Relaxed structures: Y2SSeH2

One point defect at a time was put into Y2SSeH2: S vacancy; Se vacancy; Y vacancy. The perfect cell has 24 atoms. Its lattice was held, and the atoms relaxed.

Y2SSeH2 (P-3m1), relaxed in r2SCAN:
{"group": "P-3m1", "cell": {"a": 3.804, "c": 7.635}, "sites": [["H", "2d", "1/3", "2/3", 0.256], ["S", "1b", 0, 0, 0.5], ["Se", "1a", 0, 0, 0], ["Y", "2d", "1/3", "2/3", 0.7412]]}

A neutral S vacancy in Y2SSeH2 (P-3m1), 24-atom cell, relaxed in r2SCAN:
{"group": "P-3m1", "cell": {"a": 7.607, "c": 7.635}, "sites": [["H", "2d", "1/3", "2/3", 0.2565], ["H", "6i", 0.1628, 0.3256, 0.732], ["S", "3f", 0, 0.5, 0.5], ["Se", "1a", 0, 0, 0], ["Se", "3e", 0, 0.5, 0], ["Y", "2d", "1/3", "2/3", 0.7391], ["Y", "6i", 0.1674, 0.3348, 0.2588]]}

A neutral S vacancy in Y2SSeH2 (P-3m1), 24-atom cell, relaxed in PBEsol:
{"group": "P-3m1", "cell": {"a": 7.52, "c": 7.505}, "sites": [["H", "2d", "1/3", "2/3", 0.2559], ["H", "6i", 0.1634, 0.3269, 0.7323], ["S", "3f", 0, 0.5, 0.5], ["Se", "1a", 0, 0, 0], ["Se", "3e", 0, 0.5, 0], ["Y", "2d", "1/3", "2/3", 0.739], ["Y", "6i", 0.1674, 0.3349, 0.2595]]}

A neutral S vacancy in Y2SSeH2 (P-3m1), 24-atom cell, relaxed in r2SCAN+rVV10:
{"group": "P-3m1", "cell": {"a": 7.582, "c": 7.605}, "sites": [["H", "2d", "1/3", "2/3", 0.2565], ["H", "6i", 0.1629, 0.3258, 0.7319], ["S", "3f", 0, 0.5, 0.5], ["Se", "1a", 0, 0, 0], ["Se", "3e", 0, 0.5, 0], ["Y", "2d", "1/3", "2/3", 0.7393], ["Y", "6i", 0.1673, 0.3346, 0.2591]]}

A neutral Se vacancy in Y2SSeH2 (P-3m1), 24-atom cell, relaxed in r2SCAN:
{"group": "P-3m1", "cell": {"a": 7.607, "c": 7.635}, "sites": [["H", "2d", "1/3", "2/3", 0.2547], ["H", "6i", 0.1631, 0.3263, 0.7542], ["S", "1b", 0, 0, 0.5], ["S", "3f", 0, 0.5, 0.5], ["Se", "3e", 0, 0.5, 0], ["Y", "2d", "1/3", "2/3", 0.7423], ["Y", "6i", 0.1668, 0.3336, 0.2589]]}

A neutral Se vacancy in Y2SSeH2 (P-3m1), 24-atom cell, relaxed in PBEsol:
{"group": "P-3m1", "cell": {"a": 7.52, "c": 7.505}, "sites": [["H", "2d", "1/3", "2/3", 0.2537], ["H", "6i", 0.1637, 0.3275, 0.7546], ["S", "1b", 0, 0, 0.5], ["S", "3f", 0, 0.5, 0.5], ["Se", "3e", 0, 0.5, 0], ["Y", "2d", "1/3", "2/3", 0.7414], ["Y", "6i", 0.1668, 0.3336, 0.2594]]}

A neutral Se vacancy in Y2SSeH2 (P-3m1), 24-atom cell, relaxed in r2SCAN+rVV10:
{"group": "P-3m1", "cell": {"a": 7.582, "c": 7.605}, "sites": [["H", "2d", "1/3", "2/3", 0.2545], ["H", "6i", 0.1633, 0.3265, 0.7544], ["S", "1b", 0, 0, 0.5], ["S", "3f", 0, 0.5, 0.5], ["Se", "3e", 0, 0.5, 0], ["Y", "2d", "1/3", "2/3", 0.7421], ["Y", "6i", 0.1667, 0.3334, 0.2586]]}

A neutral Y vacancy in Y2SSeH2 (P-3m1), 24-atom cell, spin-polarized, relaxed in r2SCAN:
{"group": "P3m1", "cell": {"a": 7.607, "c": 7.635}, "sites": [["H", "1a", 0, 0, 0.2472], ["H", "1b", "1/3", "2/3", 0.7362], ["H", "3d", 0.2978, 0.1489, 0.808], ["H", "3d", 0.5033, 0.0066, 0.2438], ["S", "1c", "2/3", "1/3", 0.5057], ["S", "3d", 0.1697, 0.3394, 0.4892], ["Se", "1c", "2/3", "1/3", 0.9835], ["Se", "3d", 0.1655, 0.3309, 0.9844], ["Y", "1b", "1/3", "2/3", 0.2522], ["Y", "3d", 0.0112, 0.5056, 0.7303], ["Y", "3d", 0.3294, 0.1647, 0.2558]]}

A neutral Y vacancy in Y2SSeH2 (P-3m1), 24-atom cell, spin-polarized, relaxed in PBEsol (doubtful):
{"group": "P3m1", "cell": {"a": 7.52, "c": 7.505}, "sites": [["H", "1b", "1/3", "2/3", 0.248], ["H", "1c", "2/3", "1/3", 0.7369], ["H", "3d", 0.1844, 0.3688, 0.8099], ["H", "3d", 0.329, 0.1645, 0.2425], ["S", "1a", 0, 0, 0.5022], ["S", "3d", 0.5026, 0.0051, 0.4895], ["Se", "1a", 0, 0, 0.9854], ["Se", "3d", 0.0058, 0.5029, 0.9826], ["Y", "1c", "2/3", "1/3", 0.2515], ["Y", "3d", 0.1684, 0.3368, 0.2577], ["Y", "3d", 0.342, 0.171, 0.7296]]}

A neutral Y vacancy in Y2SSeH2 (P-3m1), 24-atom cell, spin-polarized, relaxed in r2SCAN+rVV10:
{"group": "P3m1", "cell": {"a": 7.582, "c": 7.605}, "sites": [["H", "1a", 0, 0, 0.7367], ["H", "1c", "2/3", "1/3", 0.2476], ["H", "3d", 0.1696, 0.3393, 0.2439], ["H", "3d", 0.5198, 0.0395, 0.8069], ["S", "1b", "1/3", "2/3", 0.5052], ["S", "3d", 0.3283, 0.1642, 0.4901], ["Se", "1b", "1/3", "2/3", 0.9837], ["Se", "3d", 0.3365, 0.1683, 0.9846], ["Y", "1a", 0, 0, 0.2522], ["Y", "3d", 0.1613, 0.3226, 0.7303], ["Y", "3d", 0.5019, 0.0038, 0.2557]]}
